Relaxed structures: C14H12N2O4

Biaxial strain was applied to C14H12N2O4 in the (001) plane. Positive strain is tensile. The atoms and the rest of the lattice relaxed, so that the only stress is the imposed one.

C14H12N2O4 (P-1), relaxed in rVV10 (our DFT code):
{"group": "P-1", "cell": {"a": 3.775, "b": 8.846, "c": 9.65, "alpha": 109.99, "beta": 95.62, "gamma": 98.42}, "sites": [["C", "2i", 0.0455, 0.49, 0.2104], ["C", "2i", 0.2118, 0.4257, 0.3071], ["C", "2i", 0.2409, 0.0562, 0.8461], ["C", "2i", 0.251, 0.755, 0.3783], ["C", "2i", 0.4101, 0.5318, 0.4466], ["C", "2i", 0.4215, 0.9664, 0.9282], ["C", "2i", 0.4278, 0.7006, 0.4803], ["H", "2i", 0.1107, 0.5904, 0.8977], ["H", "2i", 0.1396, 0.2708, 0.8511], ["H", "2i", 0.1784, 0.2933, 0.2741], ["H", "2i", 0.2528, 0.8848, 0.4023], ["H", "2i", 0.412, 0.8374, 0.8646], ["H", "2i", 0.4224, 0.2081, 0.4157], ["N", "2i", 0.063, 0.6523, 0.245], ["O", "2i", 0.0593, 0.9805, 0.7204], ["O", "2i", 0.285, 0.2169, 0.9178]]}

C14H12N2O4 (P-1), -0.8% biaxial strain in the (001) plane, relaxed in rVV10 (our DFT code):
{"group": "P-1", "cell": {"a": 3.744, "b": 8.775, "c": 9.775, "alpha": 109.91, "beta": 95.73, "gamma": 98.44}, "sites": [["C", "2i", 0.047, 0.4886, 0.2122], ["C", "2i", 0.212, 0.4244, 0.3088], ["C", "2i", 0.2441, 0.0569, 0.8469], ["C", "2i", 0.2535, 0.756, 0.3771], ["C", "2i", 0.4106, 0.5317, 0.4467], ["C", "2i", 0.425, 0.9666, 0.9286], ["C", "2i", 0.4295, 0.7018, 0.479], ["H", "2i", 0.1089, 0.5927, 0.8948], ["H", "2i", 0.1373, 0.2721, 0.851], ["H", "2i", 0.1765, 0.291, 0.2773], ["H", "2i", 0.2558, 0.8867, 0.4], ["H", "2i", 0.4212, 0.2059, 0.4181], ["H", "2i", 0.4214, 0.8373, 0.8653], ["N", "2i", 0.0657, 0.6521, 0.2454], ["O", "2i", 0.0655, 0.9805, 0.7218], ["O", "2i", 0.2839, 0.2185, 0.9178]]}

C14H12N2O4 (P-1), +0.8% biaxial strain in the (001) plane, relaxed in rVV10 (our DFT code):
{"group": "P-1", "cell": {"a": 3.805, "b": 8.917, "c": 9.534, "alpha": 110.11, "beta": 95.71, "gamma": 98.43}, "sites": [["C", "2i", 0.0402, 0.4901, 0.2085], ["C", "2i", 0.2076, 0.4263, 0.3057], ["C", "2i", 0.24, 0.0565, 0.8455], ["C", "2i", 0.2526, 0.7534, 0.3777], ["C", "2i", 0.4096, 0.5316, 0.4462], ["C", "2i", 0.4214, 0.967, 0.9273], ["C", "2i", 0.4303, 0.6993, 0.4803], ["H", "2i", 0.1193, 0.5898, 0.9002], ["H", "2i", 0.142, 0.2706, 0.8524], ["H", "2i", 0.1729, 0.2947, 0.2721], ["H", "2i", 0.257, 0.8824, 0.4021], ["H", "2i", 0.4118, 0.839, 0.8619], ["H", "2i", 0.416, 0.2099, 0.4152], ["N", "2i", 0.0606, 0.6515, 0.2435], ["O", "2i", 0.0547, 0.9817, 0.7189], ["O", "2i", 0.2873, 0.2163, 0.9185]]}

C14H12N2O4 (P-1), +1.6% biaxial strain in the (001) plane, relaxed in rVV10 (our DFT code):
{"group": "P-1", "cell": {"a": 3.835, "b": 8.988, "c": 9.424, "alpha": 110.18, "beta": 95.77, "gamma": 98.43}, "sites": [["C", "2i", 0.0369, 0.4911, 0.2069], ["C", "2i", 0.2045, 0.4273, 0.3045], ["C", "2i", 0.2386, 0.0566, 0.8448], ["C", "2i", 0.2553, 0.7523, 0.3774], ["C", "2i", 0.4095, 0.5315, 0.446], ["C", "2i", 0.4214, 0.9675, 0.9264], ["C", "2i", 0.433, 0.6982, 0.4806], ["H", "2i", 0.1251, 0.5881, 0.9026], ["H", "2i", 0.1423, 0.2697, 0.8535], ["H", "2i", 0.1683, 0.2967, 0.2703], ["H", "2i", 0.2621, 0.8806, 0.4023], ["H", "2i", 0.4103, 0.2118, 0.4144], ["H", "2i", 0.4127, 0.8407, 0.8595], ["N", "2i", 0.0601, 0.6514, 0.2423], ["O", "2i", 0.0516, 0.9826, 0.7173], ["O", "2i", 0.2871, 0.2153, 0.9193]]}

C14H12N2O4 (P-1), +1.6% biaxial strain in the (001) plane, other dimensions held, relaxed in HSE06+D3 (VASP):
{"group": "P-1", "cell": {"a": 3.906, "b": 8.993, "c": 9.688, "alpha": 109.55, "beta": 96.92, "gamma": 97.77}, "sites": [["C", "2i", 0.0503, 0.4979, 0.215], ["C", "2i", 0.2141, 0.4323, 0.3093], ["C", "2i", 0.2342, 0.0528, 0.8462], ["C", "2i", 0.2537, 0.7526, 0.3817], ["C", "2i", 0.4107, 0.5326, 0.4476], ["C", "2i", 0.4191, 0.9668, 0.9295], ["C", "2i", 0.4285, 0.6972, 0.4819], ["H", "2i", 0.1037, 0.5792, 0.8922], ["H", "2i", 0.1381, 0.2606, 0.8487], ["H", "2i", 0.1816, 0.3031, 0.2747], ["H", "2i", 0.2584, 0.8798, 0.4073], ["H", "2i", 0.4081, 0.8409, 0.8674], ["H", "2i", 0.4222, 0.215, 0.4152], ["N", "2i", 0.0673, 0.6557, 0.25], ["O", "2i", 0.0535, 0.9775, 0.7236], ["O", "2i", 0.2757, 0.209, 0.9134]]}

C14H12N2O4 (P-1), +1.6% biaxial strain in the (001) plane, other dimensions held, relaxed in rVV10 (our DFT code):
{"group": "P-1", "cell": {"a": 3.836, "b": 8.987, "c": 9.671, "alpha": 110.28, "beta": 95.7, "gamma": 98.42}, "sites": [["C", "2i", 0.047, 0.4925, 0.2122], ["C", "2i", 0.2124, 0.4282, 0.3074], ["C", "2i", 0.2367, 0.0546, 0.8468], ["C", "2i", 0.2525, 0.7529, 0.3811], ["C", "2i", 0.4104, 0.5319, 0.4472], ["C", "2i", 0.4181, 0.9668, 0.9287], ["C", "2i", 0.4283, 0.6986, 0.482], ["H", "2i", 0.1082, 0.5868, 0.896], ["H", "2i", 0.1428, 0.2657, 0.8515], ["H", "2i", 0.1794, 0.2975, 0.2728], ["H", "2i", 0.2568, 0.8814, 0.4068], ["H", "2i", 0.4028, 0.839, 0.8647], ["H", "2i", 0.4216, 0.2115, 0.4141], ["N", "2i", 0.0642, 0.6527, 0.2475], ["O", "2i", 0.0525, 0.9792, 0.7223], ["O", "2i", 0.2837, 0.2142, 0.9173]]}

C14H12N2O4 (P-1), +1.6% biaxial strain in the (001) plane, other dimensions held, relaxed in r2SCAN+D3(BJ) (our DFT code):
{"group": "P-1", "cell": {"a": 3.822, "b": 8.945, "c": 9.63, "alpha": 109.82, "beta": 95.74, "gamma": 98.31}, "sites": [["C", "2i", 0.0508, 0.4974, 0.2143], ["C", "2i", 0.2148, 0.4313, 0.3083], ["C", "2i", 0.2345, 0.0538, 0.8467], ["C", "2i", 0.2517, 0.7547, 0.3835], ["C", "2i", 0.4105, 0.5327, 0.4478], ["C", "2i", 0.4165, 0.9664, 0.9294], ["C", "2i", 0.4263, 0.6988, 0.4836], ["H", "2i", 0.1023, 0.5801, 0.8937], ["H", "2i", 0.1382, 0.2618, 0.8491], ["H", "2i", 0.1828, 0.301, 0.2729], ["H", "2i", 0.2548, 0.8827, 0.4099], ["H", "2i", 0.3994, 0.8388, 0.8674], ["H", "2i", 0.4262, 0.2129, 0.4125], ["N", "2i", 0.0668, 0.6568, 0.2504], ["O", "2i", 0.054, 0.979, 0.7232], ["O", "2i", 0.2776, 0.2114, 0.9157]]}

C14H12N2O4 (P-1), +1.6% biaxial strain in the (001) plane, other dimensions held, relaxed in r2SCAN+rVV10 (our DFT code):
{"group": "P-1", "cell": {"a": 3.789, "b": 8.935, "c": 9.577, "alpha": 109.72, "beta": 95.15, "gamma": 98.66}, "sites": [["C", "2i", 0.0528, 0.4978, 0.2134], ["C", "2i", 0.2164, 0.4314, 0.3076], ["C", "2i", 0.2352, 0.054, 0.8464], ["C", "2i", 0.2514, 0.7552, 0.3837], ["C", "2i", 0.4108, 0.5328, 0.4477], ["C", "2i", 0.4162, 0.9663, 0.9293], ["C", "2i", 0.4257, 0.6991, 0.484], ["H", "2i", 0.0997, 0.5797, 0.8952], ["H", "2i", 0.1365, 0.2621, 0.8492], ["H", "2i", 0.1848, 0.3009, 0.2718], ["H", "2i", 0.2534, 0.8834, 0.4105], ["H", "2i", 0.3983, 0.8383, 0.8672], ["H", "2i", 0.428, 0.2125, 0.4115], ["N", "2i", 0.0679, 0.6574, 0.25], ["O", "2i", 0.0569, 0.9794, 0.7221], ["O", "2i", 0.2763, 0.2115, 0.9161]]}
